Relaxed structures: ScAlN2

In ScAlN2, a fraction x of the Sc atoms was replaced by Ga. Every composition used one cell of 16 atoms with 4 of these sites, and the atoms and the lattice relaxed.

ScGaAl2N4 (P2/m), relaxed in PBE (VASP):
{"group": "P2/m", "cell": {"a": 5.16, "b": 3.013, "c": 5.211, "beta": 109.16}, "sites": [["Al", "1f", 0, 0.5, 0.5], ["Al", "1g", 0.5, 0, 0.5], ["Ga", "1a", 0, 0, 0], ["N", "2m", 0.2406, 0, 0.7313], ["N", "2n", 0.248, 0.5, 0.2682], ["Sc", "1e", 0.5, 0.5, 0]]}
